Relaxed structures: Ge2Si

One point defect at a time was put into Ge2Si: Si vacancy; Ge vacancy (next to 4 Ge). The perfect cell has 36 atoms. Its lattice was held, and the atoms relaxed.

A neutral Si vacancy in Ge2Si (P31m), 36-atom cell, spin-polarized, relaxed in r2SCAN (VASP):
{"group": "R3", "cell": {"a": 11.803, "c": 19.495}, "sites": [["Ge", "9b", 0.0008, 0.6675, 0.5631], ["Ge", "9b", 0.0045, 0.6682, 0.7698], ["Ge", "9b", 0.1995, 0.0966, 0.066], ["Ge", "9b", 0.2183, 0.1061, 0.2688], ["Ge", "9b", 0.2185, 0.1054, 0.9386], ["Ge", "9b", 0.2186, 0.4473, 0.3959], ["Ge", "9b", 0.2196, 0.4468, 0.2698], ["Ge", "9b", 0.2198, 0.1068, 0.3969], ["Si", "3a", 0, 0, 0.2243], ["Si", "3a", 0, 0, 0.439], ["Si", "3a", 0, 0, 0.5606], ["Si", "3a", 0, 0, 0.7721], ["Si", "3a", 0, 0, 0.8931], ["Si", "9b", 0.0001, 0.3331, 0.894], ["Si", "9b", 0.0052, 0.3381, 0.7723]]}

A neutral Si vacancy in Ge2Si (P31m), 36-atom cell, spin-polarized, relaxed in PBEsol (GPAW):
{"group": "R3", "cell": {"a": 11.829, "c": 19.511}, "sites": [["Ge", "9b", 0.0011, 0.6674, 0.2301], ["Ge", "9b", 0.0048, 0.6684, 0.4364], ["Ge", "9b", 0.1925, 0.0931, 0.7353], ["Ge", "9b", 0.215, 0.1044, 0.934], ["Ge", "9b", 0.2179, 0.1051, 0.6068], ["Ge", "9b", 0.2183, 0.4474, 0.0627], ["Ge", "9b", 0.2193, 0.1069, 0.0628], ["Ge", "9b", 0.2197, 0.4468, 0.9366], ["Si", "3a", 0, 0, 0.1059], ["Si", "3a", 0, 0, 0.2273], ["Si", "3a", 0, 0, 0.4392], ["Si", "3a", 0, 0, 0.5602], ["Si", "3a", 0, 0, 0.8811], ["Si", "9b", 0, 0.3327, 0.5609], ["Si", "9b", 0, 0.3278, 0.7724]]}

A neutral Ge vacancy (next to 4 Ge) in Ge2Si (P31m), 36-atom cell, spin-polarized, relaxed in r2SCAN (VASP):
{"group": "R3m", "cell": {"a": 11.803, "c": 19.495}, "sites": [["Ge", "3a", 0, 0, 0.2124], ["Ge", "3a", 0, 0, 0.4371], ["Ge", "3a", 0, 0, 0.5634], ["Ge", "3a", 0, 0, 0.7715], ["Ge", "3a", 0, 0, 0.8975], ["Ge", "9b", 0.2189, 0.1094, 0.067], ["Ge", "9b", 0.22, 0.4399, 0.2702], ["Ge", "9b", 0.2202, 0.4404, 0.6064], ["Ge", "9b", 0.2206, 0.4412, 0.3964], ["Ge", "9b", 0.2207, 0.4415, 0.0621], ["Ge", "9b", 0.2211, 0.1105, 0.267], ["Si", "18c", 0.0001, 0.333, 0.8948], ["Si", "18c", 0.0008, 0.3321, 0.1064]]}

A neutral Ge vacancy (next to 4 Ge) in Ge2Si (P31m), 36-atom cell, spin-polarized, relaxed in PBEsol (GPAW):
{"group": "R3m", "cell": {"a": 11.829, "c": 19.511}, "sites": [["Ge", "3a", 0, 0, 0.2044], ["Ge", "3a", 0, 0, 0.4371], ["Ge", "3a", 0, 0, 0.5636], ["Ge", "3a", 0, 0, 0.7718], ["Ge", "3a", 0, 0, 0.8978], ["Ge", "9b", 0.2114, 0.1057, 0.0693], ["Ge", "9b", 0.2184, 0.1092, 0.2656], ["Ge", "9b", 0.2199, 0.4399, 0.2704], ["Ge", "9b", 0.2206, 0.4412, 0.6078], ["Ge", "9b", 0.2207, 0.4415, 0.3966], ["Ge", "9b", 0.221, 0.442, 0.0614], ["Si", "18c", 0.0006, 0.3339, 0.5617], ["Si", "18c", 0.0009, 0.3319, 0.1064]]}
